La4Sb3As (Pm-3m)

This crystal was derived from LaSb (Fm-3m) by replacing 25% of the Sb by As in an ordered pattern.

Method
The geometry is from PBEsol (VASP, 450 eV cutoff) under symmetry constraints. Values from the machine-learned potential PET-OMAD-S follow a separate relaxation.

Computing times, on virtual CPUs of a shared Intel Xeon server
Method | k-points | One run
PBEsol (VASP) | 6×6×6 | 3.8 min on 1 CPU
SCAN (VASP) | 6×6×6 | 7.9 min on 1 CPU
PET-OMAD-S | n/a | under 1 s on 1 CPU
One run is the wall time to compute the 8-atom cell from scratch, at fixed geometry with those k-points, plus any analysis of its bands, orbitals and charges, which differs between methods.

The thermal expansion is from quasi-harmonic theory to first order, for the perfect crystal. Against 85 measured crystals, PBEsol's mean coefficient was typically 8% off in insulators and 12% in metals, mostly too low, and one time in ten a quarter off or more. The phonons were computed in supercells, with k-meshes of their own. The heat capacity is that of harmonic phonons and any free electrons at the static lattice, with the work of expansion. Against 97 measured crystals, PBEsol's heat capacity was typically 1.5% off, and one time in ten 5% or more.

Structure
The crystal is cubic (Pm-3m). Its primitive cell in POSCAR format:
La4Sb3As
1.0
-6.3721 0 0
0 0 6.3721
0 6.3721 0
As Sb La
1 3 4
Direct
0.5 0.5 0.5
0.5 0 0
0 0.5 0
0 0 0.5
0 0 0
0 0.5 0.5
0.5 0 0.5
0.5 0.5 0

Properties
Property | Method and value
Formation energy (eV/atom) | PBEsol gives −1.294, PET-OMAD-S gives −1.115
Volume per atom (Å³) | PBEsol gives 32.34, PET-OMAD-S gives 33.05
Mean linear thermal expansion coefficient at 300 K (10⁻⁶/K) | PBEsol gives 10.7
Heat capacity at constant pressure at 300 K (J/(K·mol of atoms)) | PBEsol gives 24.7

It has no band gap in PBEsol. LDA in the program GPAW has no result, as it didn't converge within the allowed steps.

Stability
At 0 K, PBEsol finds no imaginary vibration at the zone centre, though PET-OMAD-S finds it unstable, with imaginary vibration at the zone centre (down to 29i cm⁻¹). Its PBEsol energy of mixing from LaSb and LaAs in the Fm-3m structure is +33 meV/atom.